Relaxed structures: Mg3Y3Hg3TlIn2

Shear strain was applied to Mg3Y3Hg3TlIn2 between [010] and [001]. The strain is the decrease of the right angle between them, in hundredths of a radian. Indices refer to the conventional cell of the ordered crystal (Imm2). On the cubic axes of the simpler crystal in which Tl and In aren't told apart, [001] is of the type <100> and [010] is of the type <110>. Only the atoms relaxed in the strained cells.

Mg3Y3Hg3TlIn2 (Imm2), relaxed in r2SCAN (VASP):
{"group": "Imm2", "cell": {"a": 5.123, "b": 15.318, "c": 7.256}, "sites": [["Hg", "2b", 0, 0.5, 0.7454], ["Hg", "4d", 0, 0.1693, 0.7498], ["In", "4d", 0, 0.1668, 0.2511], ["Mg", "2a", 0, 0, 0.4982], ["Mg", "4d", 0, 0.3326, 0.5012], ["Tl", "2b", 0, 0.5, 0.2523], ["Y", "2a", 0, 0, 0.9965], ["Y", "4d", 0, 0.335, 0.0017]]}

Mg3Y3Hg3TlIn2 (Imm2), +0.75% shear strain between [010] and [001], relaxed in r2SCAN (VASP):
{"group": "Cm", "cell": {"a": 16.901, "b": 5.123, "c": 7.257, "beta": 115.0}, "sites": [["Hg", "2a", 0.0006, 0.5, 0.246], ["Hg", "2a", 0.1698, 0, 0.9197], ["Hg", "2a", 0.3313, 0.5, 0.5809], ["In", "2a", 0.1663, 0, 0.4175], ["In", "2a", 0.3328, 0.5, 0.0838], ["Mg", "2a", 0.1673, 0.5, 0.1687], ["Mg", "2a", 0.3326, 0, 0.8336], ["Mg", "2a", 0.4998, 0.5, 0.498], ["Tl", "2a", 0.4995, 0, 0.7518], ["Y", "2a", 0, 0, 0.9965], ["Y", "2a", 0.165, 0.5, 0.6669], ["Y", "2a", 0.3349, 0, 0.3365]]}

Mg3Y3Hg3TlIn2 (Imm2), +0.75% shear strain between [010] and [001], relaxed in PBEsol (VASP):
{"group": "Cm", "cell": {"a": 16.748, "b": 5.075, "c": 7.191, "beta": 115.0}, "sites": [["Hg", "2a", 0.0005, 0.5, 0.247], ["Hg", "2a", 0.1692, 0, 0.9187], ["Hg", "2a", 0.3318, 0.5, 0.5811], ["In", "2a", 0.1663, 0, 0.4176], ["In", "2a", 0.3328, 0.5, 0.0839], ["Mg", "2a", 0.1672, 0.5, 0.1684], ["Mg", "2a", 0.3327, 0, 0.8336], ["Mg", "2a", 0.4998, 0.5, 0.4984], ["Tl", "2a", 0.4996, 0, 0.7513], ["Y", "2a", 0, 0, 0.9977], ["Y", "2a", 0.1657, 0.5, 0.6668], ["Y", "2a", 0.3344, 0, 0.3354]]}

Mg3Y3Hg3TlIn2 (Imm2), +1.5% shear strain between [010] and [001], relaxed in r2SCAN (VASP):
{"group": "Cm", "cell": {"a": 16.852, "b": 5.123, "c": 7.257, "beta": 114.65}, "sites": [["Hg", "2a", 0.0012, 0.5, 0.2467], ["Hg", "2a", 0.1703, 0, 0.9204], ["Hg", "2a", 0.3318, 0.5, 0.5813], ["In", "2a", 0.1659, 0, 0.4171], ["In", "2a", 0.3323, 0.5, 0.0832], ["Mg", "2a", 0.1673, 0.5, 0.1688], ["Mg", "2a", 0.3325, 0, 0.8334], ["Mg", "2a", 0.4996, 0.5, 0.4978], ["Tl", "2a", 0.499, 0, 0.7512], ["Y", "2a", 0.0001, 0, 0.9966], ["Y", "2a", 0.165, 0.5, 0.667], ["Y", "2a", 0.3349, 0, 0.3364]]}

Mg3Y3Hg3TlIn2 (Imm2), +1.5% shear strain between [010] and [001], relaxed in PBEsol (VASP):
{"group": "Cm", "cell": {"a": 16.7, "b": 5.075, "c": 7.192, "beta": 114.65}, "sites": [["Hg", "2a", 0.0011, 0.5, 0.2476], ["Hg", "2a", 0.1696, 0, 0.9193], ["Hg", "2a", 0.3323, 0.5, 0.5816], ["In", "2a", 0.1659, 0, 0.4172], ["In", "2a", 0.3324, 0.5, 0.0834], ["Mg", "2a", 0.1672, 0.5, 0.1684], ["Mg", "2a", 0.3326, 0, 0.8334], ["Mg", "2a", 0.4996, 0.5, 0.4982], ["Tl", "2a", 0.4992, 0, 0.7509], ["Y", "2a", 0.0001, 0, 0.9978], ["Y", "2a", 0.1657, 0.5, 0.6669], ["Y", "2a", 0.3344, 0, 0.3353]]}

Mg3Y3Hg3TlIn2 (Imm2), +2.25% shear strain between [010] and [001], relaxed in r2SCAN (VASP):
{"group": "Cm", "cell": {"a": 16.803, "b": 5.123, "c": 7.257, "beta": 114.29}, "sites": [["Hg", "2a", 0.0018, 0.5, 0.2474], ["Hg", "2a", 0.1708, 0, 0.9212], ["Hg", "2a", 0.3323, 0.5, 0.5818], ["In", "2a", 0.1655, 0, 0.4167], ["In", "2a", 0.3319, 0.5, 0.0826], ["Mg", "2a", 0.1673, 0.5, 0.1689], ["Mg", "2a", 0.3324, 0, 0.8332], ["Mg", "2a", 0.4994, 0.5, 0.4975], ["Tl", "2a", 0.4985, 0, 0.7507], ["Y", "2a", 0.0001, 0, 0.9966], ["Y", "2a", 0.165, 0.5, 0.6671], ["Y", "2a", 0.3349, 0, 0.3363]]}

Mg3Y3Hg3TlIn2 (Imm2), +2.25% shear strain between [010] and [001], relaxed in PBEsol (VASP):
{"group": "Cm", "cell": {"a": 16.651, "b": 5.075, "c": 7.192, "beta": 114.29}, "sites": [["Hg", "2a", 0.0016, 0.5, 0.2482], ["Hg", "2a", 0.1701, 0, 0.92], ["Hg", "2a", 0.3328, 0.5, 0.5821], ["In", "2a", 0.1655, 0, 0.4168], ["In", "2a", 0.332, 0.5, 0.0828], ["Mg", "2a", 0.1671, 0.5, 0.1685], ["Mg", "2a", 0.3325, 0, 0.8332], ["Mg", "2a", 0.4994, 0.5, 0.498], ["Tl", "2a", 0.4988, 0, 0.7505], ["Y", "2a", 0.0001, 0, 0.9978], ["Y", "2a", 0.1657, 0.5, 0.6669], ["Y", "2a", 0.3344, 0, 0.3353]]}
